Relaxed structures: YTaO4

Hydrostatic pressure was applied to YTaO4. The atoms and the lattice relaxed at each pressure.

YTaO4 (P-4m2), at 2 GPa, relaxed in PBEsol (ABINIT):
{"group": "P-4m2", "cell": {"a": 3.538, "c": 5.311}, "sites": [["O", "2g", 0, 0.5, 0.2351], ["O", "2g", 0, 0.5, 0.6811], ["Ta", "1c", 0.5, 0.5, 0.5], ["Y", "1a", 0, 0, 0]]}

YTaO4 (P-4m2), at 4 GPa, relaxed in PBEsol (ABINIT):
{"group": "P-4m2", "cell": {"a": 3.529, "c": 5.284}, "sites": [["O", "2g", 0, 0.5, 0.2367], ["O", "2g", 0, 0.5, 0.6836], ["Ta", "1c", 0.5, 0.5, 0.5], ["Y", "1a", 0, 0, 0]]}
